Relaxed structures: PtS

In PtS, one Pt atom in 16 (site 3 of 3) was replaced by Al, Ni or Ga. All runs used one cell of 32 atoms, in which the atoms and the lattice relaxed.

Al substituting for Pt (site 3 of 3) in PtS (P42/m), 1 in 16, relaxed in r2SCAN:
32
Lattice="-6.4894 6.421 0 -6.4939 -6.4255 0 -6.4916 -0.0023 6.6401" pbc="T T T"
Pt -6.491 -3.226 0
Pt -9.541 -1.655 0
Pt -3.065 -1.746 0
Pt -3.442 1.61 0
Al -9.846 2.112 0
Pt -6.487 3.182 0
S -7.751 -1.994 1.505
S -11.732 1.984 1.53
S -5.232 1.952 1.506
S -7.737 4.416 1.517
Pt -12.989 -0.016 1.628
Pt -6.49 -0.018 1.661
S -8.497 -5.208 1.803
S -4.506 -1.257 1.834
S -10.988 -1.242 1.786
S -8.476 1.233 1.815
Pt -8.152 -3.423 3.306
Pt -11.343 -3.021 3.293
Pt -9.75 -0.013 3.311
Pt -8.15 3 3.334
Pt -11.341 3.402 3.347
Pt -9.748 6.41 3.329
S -10.998 -1.259 4.806
S -14.968 1.23 4.825
S -8.494 1.215 4.837
S -10.985 5.181 4.854
Pt -12.982 -0.021 4.979
Pt -6.497 -0.014 5.012
S -11.734 -4.439 5.11
S -14.243 -1.997 5.135
S -7.74 -2.007 5.123
S -11.724 1.95 5.134

Al substituting for Pt (site 3 of 3) in PtS (P42/m), 1 in 16, relaxed in PBEsol:
32
Lattice="-6.4341 6.3741 0 -6.4359 -6.3758 0 -6.435 -0.0009 6.5988" pbc="T T T"
Pt -6.428 -3.206 0
Pt -9.472 -1.654 0
Pt -3.053 -1.707 0
Pt -3.399 1.606 0
Al -9.733 2.102 0
Pt -6.441 3.16 0
S -7.689 -1.975 1.491
S -5.182 1.934 1.492
S -11.622 1.961 1.52
S -7.683 4.396 1.504
Pt -12.875 -0.012 1.616
Pt -6.433 -0.019 1.65
S -8.415 -5.159 1.797
S -4.474 -1.253 1.824
S -10.899 -1.241 1.778
S -8.391 1.227 1.813
Pt -8.083 -3.38 3.287
Pt -11.243 -3.012 3.274
Pt -9.666 -0.011 3.289
Pt -8.082 2.995 3.312
Pt -11.242 3.363 3.325
Pt -9.665 6.364 3.309
S -10.909 -1.253 4.775
S -14.826 1.227 4.786
S -8.415 1.216 4.802
S -10.898 5.134 4.821
Pt -12.868 -0.02 4.949
Pt -6.44 -0.011 4.983
S -11.623 -4.414 5.078
S -14.124 -1.976 5.108
S -7.683 -1.979 5.095
S -11.617 1.933 5.106

Ni substituting for Pt (site 3 of 3) in PtS (P42/m), 1 in 16, relaxed in r2SCAN:
32
Lattice="-6.4169 6.4519 0 -6.4185 -6.4535 0 -6.4177 -0.0008 6.588" pbc="T T T"
Pt -6.383 -3.236 0
Pt -9.439 -1.672 0
Pt -3.027 -1.633 0
Pt -3.396 1.646 0
Ni -9.827 1.654 0
Pt -6.422 3.23 0
S -7.653 -1.999 1.499
S -11.533 1.969 1.465
S -5.182 1.977 1.5
S -7.664 4.48 1.495
Pt -12.825 0.006 1.636
Pt -6.435 0 1.64
S -8.432 1.261 1.737
S -8.387 -5.199 1.812
S -10.866 -1.259 1.791
S -4.452 -1.242 1.806
Pt -8.07 -3.413 3.31
Pt -11.185 -3.047 3.302
Pt -16.05 0.002 3.313
Pt -9.633 0.003 3.275
Pt -8.069 3.039 3.278
Pt -11.184 3.406 3.286
S -10.869 -1.243 4.782
S -8.386 1.254 4.776
S -10.865 5.194 4.797
Pt -12.853 -0.001 4.948
S -14.85 1.261 4.851
Pt -6.407 0.007 4.952
S -11.534 -4.484 5.123
S -14.07 -2 5.089
S -7.665 -1.973 5.093
S -11.6 1.976 5.088

Ni substituting for Pt (site 3 of 3) in PtS (P42/m), 1 in 16, relaxed in PBEsol:
32
Lattice="-6.3596 6.4087 0 -6.3564 -6.4056 0 -6.358 0.0016 6.5403" pbc="T T T"
Pt -6.318 -3.21 0
Pt -9.366 -1.672 0
Pt -3.014 -1.615 0
Pt -3.351 1.637 0
Ni -9.717 1.651 0
Pt -6.363 3.212 0
S -11.409 1.951 1.446
S -7.588 -1.978 1.486
S -5.129 1.957 1.487
S -7.603 4.462 1.482
Pt -12.703 0.013 1.623
Pt -6.38 0.004 1.627
S -8.354 1.266 1.718
S -8.299 -5.151 1.805
S -10.773 -1.259 1.78
S -4.419 -1.238 1.797
Pt -9.543 0.006 3.248
Pt -7.998 -3.373 3.29
Pt -11.076 -3.037 3.281
Pt -15.901 0.008 3.292
Pt -8 3.034 3.25
Pt -11.078 3.37 3.259
S -10.777 -1.236 4.744
S -8.3 1.256 4.736
S -14.712 1.267 4.822
S -10.774 5.148 4.76
Pt -12.738 0.005 4.914
Pt -6.345 0.011 4.918
S -11.407 -4.457 5.094
S -13.946 -1.977 5.055
S -7.601 -1.945 5.059
S -11.487 1.959 5.053

Ga substituting for Pt (site 3 of 3) in PtS (P42/m), 1 in 16, relaxed in r2SCAN:
32
Lattice="-6.5063 6.4143 0 -6.5163 -6.4245 0 -6.5113 -0.0051 6.6452" pbc="T T T"
Pt -6.524 -3.234 0
Pt -3.071 -1.723 0
Pt -9.572 -1.649 0
Pt -3.452 1.604 0
Ga -9.847 2.136 0
Pt -6.507 3.179 0
S -7.779 -1.993 1.504
S -5.249 1.95 1.506
S -11.796 1.975 1.544
S -7.759 4.411 1.517
Pt -13.034 -0.019 1.642
Pt -6.503 -0.026 1.671
S -8.528 -5.21 1.803
S -4.517 -1.261 1.83
S -11.02 -1.241 1.79
S -8.476 1.21 1.849
Pt -8.172 -3.427 3.306
Pt -11.389 -3.027 3.298
Pt -9.776 -0.02 3.32
Pt -8.167 2.993 3.339
Pt -11.384 3.392 3.347
Pt -9.771 6.399 3.325
S -11.028 -1.266 4.815
S -14.988 1.205 4.796
S -8.523 1.209 4.842
S -11.015 5.178 4.855
Pt -13.015 -0.031 4.974
Pt -6.523 -0.014 5.003
S -11.801 -4.445 5.101
S -14.29 -1.998 5.141
S -7.764 -2.008 5.128
S -11.761 1.945 5.14

Ga substituting for Pt (site 3 of 3) in PtS (P42/m), 1 in 16, relaxed in PBEsol:
32
Lattice="-6.45 6.3647 0 -6.4619 -6.3768 0 -6.456 -0.0061 6.6014" pbc="T T T"
Pt -6.466 -3.215 0
Pt -9.505 -1.655 0
Pt -3.058 -1.688 0
Pt -3.41 1.595 0
Ga -9.74 2.121 0
Pt -6.456 3.155 0
S -7.719 -1.976 1.491
S -11.686 1.949 1.532
S -5.199 1.928 1.493
S -7.702 4.387 1.504
Pt -12.921 -0.021 1.632
Pt -6.449 -0.028 1.66
S -8.45 -5.164 1.797
S -4.486 -1.257 1.821
S -10.933 -1.246 1.781
S -8.398 1.206 1.841
Pt -8.106 -3.387 3.286
Pt -11.292 -3.021 3.277
Pt -9.695 -0.022 3.296
Pt -8.1 2.984 3.315
Pt -11.286 3.35 3.324
Pt -9.69 6.349 3.306
S -10.942 -1.263 4.781
S -14.854 1.2 4.761
S -8.444 1.207 4.804
S -10.927 5.125 4.821
Pt -12.905 -0.034 4.942
Pt -6.465 -0.015 4.97
S -11.692 -4.422 5.069
S -14.175 -1.982 5.11
S -7.708 -1.983 5.097
S -11.655 1.922 5.109
